Relaxed structures: MgRh2CoC

In MgRh2CoC, every Rh atom was replaced by Ru, Ir or Au. Each began in the structure of MgRh2CoC, and the atoms and the lattice relaxed within its symmetry.

MgRh2CoC (P4/mmm), spin-polarized, relaxed in PBEsol (our DFT code):
{"group": "P4/mmm", "cell": {"a": 4.02, "c": 3.744}, "sites": [["C", "1d", 0.5, 0.5, 0.5], ["Co", "1c", 0.5, 0.5, 0], ["Mg", "1a", 0, 0, 0], ["Rh", "2e", 0, 0.5, 0.5]]}

MgRh2CoC (P4/mmm), spin-polarized, relaxed in rev-vdW-DF2 (VASP):
{"group": "P4/mmm", "cell": {"a": 4.048, "c": 3.768}, "sites": [["C", "1d", 0.5, 0.5, 0.5], ["Co", "1c", 0.5, 0.5, 0], ["Mg", "1a", 0, 0, 0], ["Rh", "2e", 0, 0.5, 0.5]]}

MgRh2CoC (P4/mmm), spin-polarized, relaxed in MS-B86bl (VASP):
{"group": "P4/mmm", "cell": {"a": 4.039, "c": 3.797}, "sites": [["C", "1d", 0.5, 0.5, 0.5], ["Co", "1c", 0.5, 0.5, 0], ["Mg", "1a", 0, 0, 0], ["Rh", "2e", 0, 0.5, 0.5]]}

MgRh2CoC (P4/mmm), spin-polarized, relaxed in MS2 (VASP):
{"group": "P4/mmm", "cell": {"a": 4.025, "c": 3.783}, "sites": [["C", "1d", 0.5, 0.5, 0.5], ["Co", "1c", 0.5, 0.5, 0], ["Mg", "1a", 0, 0, 0], ["Rh", "2e", 0, 0.5, 0.5]]}

MgRh2CoC (P4/mmm), spin-polarized, relaxed in HSE06 (our DFT code) (doubtful):
{"group": "P4/mmm", "cell": {"a": 3.992, "c": 3.939}, "sites": [["C", "1d", 0.5, 0.5, 0.5], ["Co", "1c", 0.5, 0.5, 0], ["Mg", "1a", 0, 0, 0], ["Rh", "2e", 0, 0.5, 0.5]]}

MgRh2CoC (P4/mmm), spin-polarized, relaxed in LDA (SIESTA) (doubtful):
{"group": "P4/mmm", "cell": {"a": 4.007, "c": 3.703}, "sites": [["C", "1d", 0.5, 0.5, 0.5], ["Co", "1c", 0.5, 0.5, 0], ["Mg", "1a", 0, 0, 0], ["Rh", "2e", 0, 0.5, 0.5]]}

MgRu2CoC (P4/mmm), relaxed in rev-vdW-DF2 (VASP):
{"group": "P4/mmm", "cell": {"a": 4.039, "c": 3.761}, "sites": [["C", "1d", 0.5, 0.5, 0.5], ["Co", "1c", 0.5, 0.5, 0], ["Mg", "1a", 0, 0, 0], ["Ru", "2e", 0, 0.5, 0.5]]}

MgRu2CoC (P4/mmm), relaxed in MS-B86bl (VASP):
{"group": "P4/mmm", "cell": {"a": 4.033, "c": 3.757}, "sites": [["C", "1d", 0.5, 0.5, 0.5], ["Co", "1c", 0.5, 0.5, 0], ["Mg", "1a", 0, 0, 0], ["Ru", "2e", 0, 0.5, 0.5]]}

MgRu2CoC (P4/mmm), relaxed in MS2 (VASP):
{"group": "P4/mmm", "cell": {"a": 4.027, "c": 3.727}, "sites": [["C", "1d", 0.5, 0.5, 0.5], ["Co", "1c", 0.5, 0.5, 0], ["Mg", "1a", 0, 0, 0], ["Ru", "2e", 0, 0.5, 0.5]]}

MgRu2CoC (P4/mmm), relaxed in HSE06 (our DFT code):
{"group": "P4/mmm", "cell": {"a": 4.008, "c": 3.723}, "sites": [["C", "1d", 0.5, 0.5, 0.5], ["Co", "1c", 0.5, 0.5, 0], ["Mg", "1a", 0, 0, 0], ["Ru", "2e", 0, 0.5, 0.5]]}

MgRu2CoC (P4/mmm), relaxed in LDA (SIESTA):
{"group": "P4/mmm", "cell": {"a": 3.998, "c": 3.715}, "sites": [["C", "1d", 0.5, 0.5, 0.5], ["Co", "1c", 0.5, 0.5, 0], ["Mg", "1a", 0, 0, 0], ["Ru", "2e", 0, 0.5, 0.5]]}

MgIr2CoC (P4/mmm), spin-polarized, relaxed in rev-vdW-DF2 (VASP):
{"group": "P4/mmm", "cell": {"a": 4.065, "c": 3.809}, "sites": [["C", "1d", 0.5, 0.5, 0.5], ["Co", "1c", 0.5, 0.5, 0], ["Ir", "2e", 0, 0.5, 0.5], ["Mg", "1a", 0, 0, 0]]}

MgIr2CoC (P4/mmm), spin-polarized, relaxed in MS-B86bl (VASP):
{"group": "P4/mmm", "cell": {"a": 4.024, "c": 3.917}, "sites": [["C", "1d", 0.5, 0.5, 0.5], ["Co", "1c", 0.5, 0.5, 0], ["Ir", "2e", 0, 0.5, 0.5], ["Mg", "1a", 0, 0, 0]]}

MgIr2CoC (P4/mmm), spin-polarized, relaxed in MS2 (VASP):
{"group": "P4/mmm", "cell": {"a": 4.019, "c": 3.901}, "sites": [["C", "1d", 0.5, 0.5, 0.5], ["Co", "1c", 0.5, 0.5, 0], ["Ir", "2e", 0, 0.5, 0.5], ["Mg", "1a", 0, 0, 0]]}

MgIr2CoC (P4/mmm), spin-polarized, relaxed in HSE06 (our DFT code):
{"group": "P4/mmm", "cell": {"a": 4.004, "c": 3.987}, "sites": [["C", "1d", 0.5, 0.5, 0.5], ["Co", "1c", 0.5, 0.5, 0], ["Ir", "2e", 0, 0.5, 0.5], ["Mg", "1a", 0, 0, 0]]}

MgIr2CoC (P4/mmm), spin-polarized, relaxed in LDA (SIESTA):
{"group": "P4/mmm", "cell": {"a": 4.021, "c": 3.752}, "sites": [["C", "1d", 0.5, 0.5, 0.5], ["Co", "1c", 0.5, 0.5, 0], ["Ir", "2e", 0, 0.5, 0.5], ["Mg", "1a", 0, 0, 0]]}

MgAu2CoC (P4/mmm), spin-polarized, unstable to distortion according to a learned potential, relaxed in PBEsol (our DFT code):
{"group": "P4/mmm", "cell": {"a": 4.343, "c": 3.716}, "sites": [["Au", "2e", 0, 0.5, 0.5], ["C", "1d", 0.5, 0.5, 0.5], ["Co", "1c", 0.5, 0.5, 0], ["Mg", "1a", 0, 0, 0]]}

MgAu2CoC (P4/mmm), spin-polarized, unstable to distortion according to a learned potential, relaxed in rev-vdW-DF2 (VASP):
{"group": "P4/mmm", "cell": {"a": 4.386, "c": 3.73}, "sites": [["Au", "2e", 0, 0.5, 0.5], ["C", "1d", 0.5, 0.5, 0.5], ["Co", "1c", 0.5, 0.5, 0], ["Mg", "1a", 0, 0, 0]]}

MgAu2CoC (P4/mmm), spin-polarized, unstable to distortion according to a learned potential, relaxed in MS-B86bl (VASP):
{"group": "P4/mmm", "cell": {"a": 4.362, "c": 3.788}, "sites": [["Au", "2e", 0, 0.5, 0.5], ["C", "1d", 0.5, 0.5, 0.5], ["Co", "1c", 0.5, 0.5, 0], ["Mg", "1a", 0, 0, 0]]}

MgAu2CoC (P4/mmm), spin-polarized, unstable to distortion according to a learned potential, relaxed in MS2 (VASP):
{"group": "P4/mmm", "cell": {"a": 4.355, "c": 3.77}, "sites": [["Au", "2e", 0, 0.5, 0.5], ["C", "1d", 0.5, 0.5, 0.5], ["Co", "1c", 0.5, 0.5, 0], ["Mg", "1a", 0, 0, 0]]}

MgAu2CoC (P4/mmm), spin-polarized, unstable to distortion according to a learned potential, relaxed in HSE06 (our DFT code):
{"group": "P4/mmm", "cell": {"a": 4.336, "c": 3.91}, "sites": [["Au", "2e", 0, 0.5, 0.5], ["C", "1d", 0.5, 0.5, 0.5], ["Co", "1c", 0.5, 0.5, 0], ["Mg", "1a", 0, 0, 0]]}

MgAu2CoC (P4/mmm), spin-polarized, unstable to distortion according to a learned potential, relaxed in LDA (SIESTA) (doubtful):
{"group": "P4/mmm", "cell": {"a": 4.338, "c": 3.654}, "sites": [["Au", "2e", 0, 0.5, 0.5], ["C", "1d", 0.5, 0.5, 0.5], ["Co", "1c", 0.5, 0.5, 0], ["Mg", "1a", 0, 0, 0]]}

MgAu2CoC (P4/mmm), held on the lattice of MgRh2CoC, spin-polarized, relaxed in r2SCAN (our DFT code):
{"group": "P4/mmm", "cell": {"a": 4.043, "c": 3.777}, "sites": [["Au", "2e", 0, 0.5, 0.5], ["C", "1d", 0.5, 0.5, 0.5], ["Co", "1c", 0.5, 0.5, 0], ["Mg", "1a", 0, 0, 0]]}

MgAu2CoC (P4/mmm), held on the lattice of MgRh2CoC, spin-polarized, relaxed in PBEsol (our DFT code):
{"group": "P4/mmm", "cell": {"a": 4.02, "c": 3.744}, "sites": [["Au", "2e", 0, 0.5, 0.5], ["C", "1d", 0.5, 0.5, 0.5], ["Co", "1c", 0.5, 0.5, 0], ["Mg", "1a", 0, 0, 0]]}

MgAu2CoC (P4/mmm), held on the lattice of MgRh2CoC, spin-polarized, relaxed in rev-vdW-DF2 (VASP):
{"group": "P4/mmm", "cell": {"a": 4.048, "c": 3.768}, "sites": [["Au", "2e", 0, 0.5, 0.5], ["C", "1d", 0.5, 0.5, 0.5], ["Co", "1c", 0.5, 0.5, 0], ["Mg", "1a", 0, 0, 0]]}

MgAu2CoC (P4/mmm), held on the lattice of MgRh2CoC, spin-polarized, relaxed in MS-B86bl (VASP):
{"group": "P4/mmm", "cell": {"a": 4.039, "c": 3.796}, "sites": [["Au", "2e", 0, 0.5, 0.5], ["C", "1d", 0.5, 0.5, 0.5], ["Co", "1c", 0.5, 0.5, 0], ["Mg", "1a", 0, 0, 0]]}

MgAu2CoC (P4/mmm), held on the lattice of MgRh2CoC, spin-polarized, relaxed in MS2 (VASP):
{"group": "P4/mmm", "cell": {"a": 4.025, "c": 3.783}, "sites": [["Au", "2e", 0, 0.5, 0.5], ["C", "1d", 0.5, 0.5, 0.5], ["Co", "1c", 0.5, 0.5, 0], ["Mg", "1a", 0, 0, 0]]}

MgAu2CoC (P4/mmm), held on the lattice of MgRh2CoC, spin-polarized, relaxed in HSE06 (our DFT code):
{"group": "P4/mmm", "cell": {"a": 3.992, "c": 3.939}, "sites": [["Au", "2e", 0, 0.5, 0.5], ["C", "1d", 0.5, 0.5, 0.5], ["Co", "1c", 0.5, 0.5, 0], ["Mg", "1a", 0, 0, 0]]}

MgAu2CoC (P4/mmm), held on the lattice of MgRh2CoC, spin-polarized, relaxed in LDA (SIESTA) (doubtful):
{"group": "P4/mmm", "cell": {"a": 4.007, "c": 3.703}, "sites": [["Au", "2e", 0, 0.5, 0.5], ["C", "1d", 0.5, 0.5, 0.5], ["Co", "1c", 0.5, 0.5, 0], ["Mg", "1a", 0, 0, 0]]}
